Relaxed structures: GaCBr

A second layer was laid on a sheet of GaCBr, in different stackings. The atoms and the in-plane lattice relaxed, and the threefold axis kept the layers from sliding.

A sheet of GaCBr, relaxed in PBE+D3(BJ) (VASP):
6
Lattice="3.412 0 0 -1.706 2.9549 0 0 0 19.9377" pbc="T T F"
Br -0.853 2.462 6.502
Ga 2.559 0.492 8.325
C 0.853 1.477 9.298
C 0.853 1.477 10.639
Ga -0.853 2.462 11.613
Br 2.559 0.492 13.436

A sheet of GaCBr, two layers, parallel, Br over Br, relaxed in PBE+D3(BJ) (VASP):
12
Lattice="3.4094 0 0 -1.7047 2.9526 0 0 0 30.5686" pbc="T T F"
Br 1.705 0.984 6.505
Ga 0 1.968 8.329
C 0 0 9.302
C 0 0 10.643
Ga 1.705 0.984 11.616
Br 0 1.968 13.437
Br 0 1.968 17.131
Ga 0 0 18.952
C 1.705 0.984 19.925
C 1.705 0.984 21.266
Ga 0 1.968 22.239
Br 0 0 24.063

A sheet of GaCBr, two layers, parallel, Br over C, relaxed in PBE+D3(BJ) (VASP):
12
Lattice="3.4098 0 0 -1.7049 2.953 0 0 0 29.8686" pbc="T T F"
Br 1.705 0.984 6.373
Ga 0 1.969 8.197
C 0 0 9.17
C 0 0 10.511
Ga 1.705 0.984 11.484
Br 0 1.969 13.304
Br 0 0 16.565
Ga 1.705 0.984 18.385
C 0 1.969 19.358
C 0 1.969 20.699
Ga 0 0 21.672
Br 1.705 0.984 23.496

A sheet of GaCBr, two layers, parallel, Br over Ga, relaxed in PBE+D3(BJ) (VASP):
12
Lattice="3.4106 0 0 -1.7053 2.9537 0 0 0 29.8686" pbc="T T F"
Br 1.705 0.985 6.38
Ga 0 1.969 8.204
C 0 0 9.176
C 0 0 10.517
Ga 1.705 0.985 11.489
Br 0 1.969 13.309
Br 1.705 0.985 16.56
Ga 0 1.969 18.379
C 0 0 19.352
C 0 0 20.693
Ga 1.705 0.985 21.665
Br 0 1.969 23.488

A sheet of GaCBr, two layers, turned 180°, Br over Ga, relaxed in PBE+D3(BJ) (VASP):
12
Lattice="3.4101 0 0 -1.705 2.9533 0 0 0 29.8686" pbc="T T F"
Br 1.705 0.984 6.373
Ga 0 1.969 8.197
C 0 0 9.169
C 0 0 10.51
Ga 1.705 0.984 11.483
Br 0 1.969 13.302
Br 1.705 0.984 16.566
Ga 0 0 18.386
C 0 1.969 19.358
C 0 1.969 20.699
Ga 1.705 0.984 21.672
Br 0 0 23.496
